Relaxed structures: Sn3GeSi6

One point defect at a time was put into Sn3GeSi6: Si vacancy (site 5 of 6); Sn vacancy (site 3 of 3). The perfect cell has 30 atoms. Its lattice was held, and the atoms relaxed.

Sn3GeSi6 (Cm), relaxed in PBEsol (VASP):
{"group": "Cm", "cell": {"a": 7.084, "b": 4.09, "c": 16.925, "beta": 98.02}, "sites": [["Ge", "2a", 0.4071, 0.5, 0.7211], ["Si", "2a", 0.0024, 0.5, 0.507], ["Si", "2a", 0.1956, 0.5, 0.0867], ["Si", "2a", 0.2422, 0.5, 0.2267], ["Si", "2a", 0.3016, 0, 0.9048], ["Si", "2a", 0.3485, 0, 0.0456], ["Si", "2a", 0.4546, 0.5, 0.8638], ["Sn", "2a", 0.0536, 0.5, 0.6608], ["Sn", "2a", 0.0942, 0, 0.2828], ["Sn", "2a", 0.1502, 0, 0.4506]]}

A neutral Si vacancy (site 5 of 6) in Sn3GeSi6 (Cm), 30-atom cell, relaxed in PBEsol (VASP):
29
Lattice="-6.1347 -3.5418 0 6.1347 -3.5418 0 2.0449 1.1806 16.7596" pbc="T T T"
Si -2.046 -1.183 0.698
Si 2.042 -1.18 0.698
Si 1.975 -5.862 1.171
Si 0 -2.442 1.171
Si 4.155 -2.324 1.171
Si 1.996 -5.87 3.546
Si 0.004 -2.42 3.546
Si 4.132 -2.337 3.546
Sn -2.071 -3.528 4.577
Sn 2.07 -3.527 4.603
Sn -0.001 -0.03 4.577
Sn -2.058 -3.535 7.459
Sn 2.057 -3.535 7.503
Sn 0 -0.014 7.459
Si -0.014 -4.73 8.46
Si -2.032 -1.189 8.499
Si 2.045 -1.165 8.499
Sn -0.016 -4.732 11.099
Sn -2.026 -1.19 11.126
Sn 2.047 -1.159 11.126
Ge 2.041 -5.846 12.264
Ge 0.047 -2.393 12.264
Ge 4.053 -2.383 12.264
Si 2.044 -5.822 14.686
Si 0.07 -2.403 14.686
Si 4.025 -2.399 14.685
Si -2.045 -3.54 15.122
Si 0.002 -0.001 15.122
Si 2.042 -3.544 16.431

A neutral Sn vacancy (site 3 of 3) in Sn3GeSi6 (Cm), 30-atom cell, relaxed in PBEsol (VASP):
29
Lattice="-6.1347 -3.5418 0 6.1347 -3.5418 0 2.0449 1.1806 16.7596" pbc="T T T"
Si -4.205 -4.524 0.818
Si -0.129 -4.513 0.849
Si 3.956 -4.493 0.966
Si 1.877 -5.737 1.577
Si -0.098 -2.152 1.567
Si 3.961 -2.053 1.71
Si -4.342 -2.513 3.93
Si -0.011 -2.289 3.928
Sn -2.108 -4.041 4.28
Sn 2.337 -3.505 4.593
Si 5.872 -3.569 4.696
Sn -2.11 -3.678 7.271
Sn -0.056 -0.078 7.338
Sn 1.988 -3.602 7.437
Si -2.092 -1.292 8.337
Si -0.081 -4.802 8.372
Si 1.993 -1.232 8.397
Sn -0.086 -4.672 10.988
Sn 4.018 -4.706 10.956
Sn 1.967 -1.117 11.001
Ge 1.963 -5.838 12.085
Ge -0.079 -2.298 12.083
Ge 4.007 -2.333 12.055
Si 1.941 -5.774 14.513
Si -0.096 -2.221 14.511
Si 3.993 -2.245 14.486
Si -2.133 -3.419 15.199
Si 1.936 -3.406 15.225
Si 6.025 -3.38 15.293
